Relaxed structures: Mg2HgZn2Te5

Films of Mg2HgZn2Te5 with (11-20) faces were cut to different thicknesses. Each has the bulk's composition, and bare surfaces. Indices refer to the conventional cell of the ordered crystal (R3m). The in-plane lattice was held at the bulk's, and all atoms relaxed.

Mg2HgZn2Te5 (R3m), relaxed in PBE (VASP):
{"group": "R3m", "cell": {"a": 4.529, "c": 55.62}, "sites": [["Hg", "3a", 0, 0, 0.5008], ["Mg", "3a", 0, 0, 0.0971], ["Mg", "3a", 0, 0, 0.9027], ["Te", "3a", 0, 0, 0.1477], ["Te", "3a", 0, 0, 0.3499], ["Te", "3a", 0, 0, 0.5521], ["Te", "3a", 0, 0, 0.7463], ["Te", "3a", 0, 0, 0.9536], ["Zn", "3a", 0, 0, 0.3018], ["Zn", "3a", 0, 0, 0.698]]}

The (11-20) surface of Mg2HgZn2Te5 (R3m), 4.5 Å film, relaxed in PBE (VASP):
20
Lattice="18.7234 0 0 -1.0953 7.767 0 0 0 15.2643" pbc="T T F"
Te 7.43 5.276 6.118
Te 11.963 0.625 6.195
Te 4.151 1.936 6.227
Te 15.367 3.816 6.415
Te -0.109 6.716 6.425
Zn 1.828 1.295 7.27
Mg 5.071 4.33 7.268
Hg 8.351 7.712 7.279
Mg 12.898 2.95 7.37
Zn 16.235 6.121 7.356
Zn 16.783 2.237 7.908
Mg 12.35 6.834 7.894
Mg 5.619 0.446 7.996
Hg 8.899 3.829 7.985
Zn 1.28 5.179 7.995
Te 0.439 2.832 8.839
Te 14.819 7.7 8.849
Te 3.603 5.82 9.038
Te 7.978 1.392 9.146
Te 11.416 4.508 9.07

The (11-20) surface of Mg2HgZn2Te5 (R3m), 6.8 Å film, relaxed in PBE (VASP):
30
Lattice="18.7234 0 0 -1.0953 7.767 0 0 0 17.5286" pbc="T T F"
Te 7.622 5.009 6.162
Te 12.26 0.451 6.27
Te 4.22 1.851 6.297
Te 15.577 3.61 6.447
Te 0.001 6.621 6.461
Mg 5.003 4.427 6.87
Hg 8.516 7.594 6.876
Mg 12.915 3.043 6.962
Zn 1.787 1.311 7.085
Zn 16.257 6.051 7.114
Mg 5.203 0.896 8.764
Te 8.024 1.25 8.764
Zn 16.444 2.559 8.764
Te 0.433 2.852 8.764
Hg 8.341 4.139 8.764
Te 11.375 4.455 8.764
Zn 0.901 5.566 8.764
Te 3.605 5.881 8.764
Mg 12.041 7.196 8.764
Te 14.874 7.603 8.764
Zn 1.787 1.311 10.444
Zn 16.257 6.051 10.415
Mg 12.915 3.043 10.566
Mg 5.003 4.427 10.658
Hg 8.516 7.594 10.653
Te 15.577 3.61 11.081
Te 0.001 6.621 11.067
Te 4.22 1.851 11.231
Te 12.26 0.451 11.259
Te 7.622 5.009 11.367

The (11-20) surface of Mg2HgZn2Te5 (R3m), 9.1 Å film, relaxed in PBE (VASP):
40
Lattice="18.7234 0 0 -1.0953 7.767 0 0 0 19.7929" pbc="T T F"
Te 7.595 5.061 6.038
Te 12.242 0.448 6.175
Te 4.182 1.883 6.211
Te 15.611 3.605 6.465
Te -0.003 6.625 6.492
Mg 5.075 4.372 7.003
Hg 8.537 7.57 6.953
Mg 13.009 2.93 7.126
Zn 1.816 1.295 7.169
Zn 16.288 6.02 7.246
Hg 8.607 3.975 8.428
Mg 5.268 0.826 8.542
Mg 12.076 7.144 8.578
Zn 16.526 2.473 8.685
Zn 0.97 5.505 8.698
Te 8.064 1.197 8.838
Te 0.481 2.812 8.859
Te 11.478 4.414 8.866
Te 3.654 5.845 8.859
Te 14.895 7.552 8.869
Te 12.026 0.53 10.927
Te 4.201 1.961 10.934
Te 15.443 3.669 10.924
Te -0.067 6.696 10.934
Te 7.516 5.081 10.955
Zn 1.518 1.622 11.095
Zn 15.978 6.356 11.108
Mg 12.624 3.261 11.215
Mg 4.721 4.709 11.251
Hg 9.155 0.091 11.365
Zn 16.836 2.136 12.547
Zn 1.268 5.179 12.624
Mg 12.461 6.814 12.667
Mg 5.623 0.489 12.79
Hg 9.084 3.687 12.839
Te 0.545 2.742 13.3
Te 15.063 7.489 13.328
Te 11.694 4.332 13.617
Te 3.634 5.766 13.582
Te 8.143 1.177 13.755
